Computed properties of SbAlNAs (P3m1)

SbAlNAs was built from GaAlNP (P3m1; itself made from GaAlN2 by substitution) by replacing P by As, then replacing Ga by Sb.

How was it computed?
We optimised the atoms and lattice with plane-wave PBEsol in VASP, keeping the symmetry. For comparison we relaxed it with the machine-learned potential MACE-MPA-0.

Computing times, on virtual CPUs of a shared server
Method | k-points | One run
PBEsol (VASP) | 12×12×6 | 63 s on 1 CPU
MS2 (VASP) | 12×12×6 | 3.7 min on 1 CPU
MACE-MPA-0 | n/a | under 1 s on 1 CPU
One run is the wall time to compute the 4-atom cell from scratch, at fixed geometry with those k-points, plus any analysis of its bands, orbitals and charges, which differs between methods.

A machine-learned potential finds that this structure, once disturbed, distorts and gains at least 90 meV per atom. The density of states is a broadened average over interpolated bands, and can be 20% or more from the value at the Fermi level itself. The orbitals' densities at the program's own Fermi level add up to more than the PBEsol density of states. Two such values in three are over 10% too low, and some by half.

Where are the atoms?
Trigonal, P3m1 (No. 156), with a = 3.964 Å, c = 5.919 Å
N 1b (1/3, 2/3, 0.626)
Al 1b (1/3, 2/3, 0.948)
As 1a (0, 0, 0.097)
Sb 1a (0, 0, 0.565)

What does the calculation predict?
Formation energy (eV/atom): PBEsol gives 0.002, MACE-MPA-0 gives −0.049
Volume per atom (Å³): PBEsol gives 20.14, MACE-MPA-0 gives 20.35
Bulk modulus (GPa): MACE-MPA-0 gives 70
Density of states within 0.4 eV of E_F (states/eV per atom): PBEsol gives 0.13

It has no band gap in PBEsol.

What is known of its stability?
At 0 K, MACE-MPA-0 finds it unstable, with imaginary vibration in a supercell of 32 atoms (down to 127i cm⁻¹).